Relaxed structures: Ag3Pt

Biaxial strain was applied to Ag3Pt in the (001) plane. Positive strain is tensile. The atoms and the rest of the lattice relaxed, so that the only stress is the imposed one.

Ag3Pt (Pm-3m), relaxed in PW91 (ABINIT):
{"group": "Pm-3m", "cell": {"a": 4.091}, "sites": [["Ag", "3d", 0, 0, 0.5], ["Pt", "1b", 0.5, 0.5, 0.5]]}

Ag3Pt (Pm-3m), +0.75% biaxial strain in the (001) plane, relaxed in r2SCAN (VASP):
{"group": "P4/mmm", "cell": {"a": 4.086, "c": 4.006}, "sites": [["Ag", "1a", 0, 0, 0], ["Ag", "2e", 0, 0.5, 0.5], ["Pt", "1c", 0.5, 0.5, 0]]}

Ag3Pt (Pm-3m), +0.75% biaxial strain in the (001) plane, relaxed in PW91 (ABINIT):
{"group": "P4/mmm", "cell": {"a": 4.122, "c": 4.041}, "sites": [["Ag", "1a", 0, 0, 0], ["Ag", "2e", 0, 0.5, 0.5], ["Pt", "1c", 0.5, 0.5, 0]]}

Ag3Pt (Pm-3m), +1.5% biaxial strain in the (001) plane, relaxed in r2SCAN (VASP):
{"group": "P4/mmm", "cell": {"a": 4.116, "c": 3.961}, "sites": [["Ag", "1a", 0, 0, 0], ["Ag", "2e", 0, 0.5, 0.5], ["Pt", "1c", 0.5, 0.5, 0]]}

Ag3Pt (Pm-3m), +1.5% biaxial strain in the (001) plane, relaxed in PW91 (ABINIT):
{"group": "P4/mmm", "cell": {"a": 4.152, "c": 3.996}, "sites": [["Ag", "1a", 0, 0, 0], ["Ag", "2e", 0, 0.5, 0.5], ["Pt", "1c", 0.5, 0.5, 0]]}

Ag3Pt (Pm-3m), +2.25% biaxial strain in the (001) plane, relaxed in r2SCAN (VASP):
{"group": "P4/mmm", "cell": {"a": 4.146, "c": 3.918}, "sites": [["Ag", "1a", 0, 0, 0], ["Ag", "2e", 0, 0.5, 0.5], ["Pt", "1c", 0.5, 0.5, 0]]}

Ag3Pt (Pm-3m), +2.25% biaxial strain in the (001) plane, relaxed in PW91 (ABINIT):
{"group": "P4/mmm", "cell": {"a": 4.183, "c": 3.952}, "sites": [["Ag", "1a", 0, 0, 0], ["Ag", "2e", 0, 0.5, 0.5], ["Pt", "1c", 0.5, 0.5, 0]]}

Ag3Pt (Pm-3m), +2.25% biaxial strain in the (001) plane, other dimensions held, relaxed in r2SCAN (VASP):
{"group": "P4/mmm", "cell": {"a": 4.146, "c": 4.055}, "sites": [["Ag", "1a", 0, 0, 0], ["Ag", "2e", 0, 0.5, 0.5], ["Pt", "1c", 0.5, 0.5, 0]]}

Ag3Pt (Pm-3m), +2.25% biaxial strain in the (001) plane, other dimensions held, relaxed in PW91 (ABINIT):
{"group": "P4/mmm", "cell": {"a": 4.183, "c": 4.091}, "sites": [["Ag", "1a", 0, 0, 0], ["Ag", "2e", 0, 0.5, 0.5], ["Pt", "1c", 0.5, 0.5, 0]]}
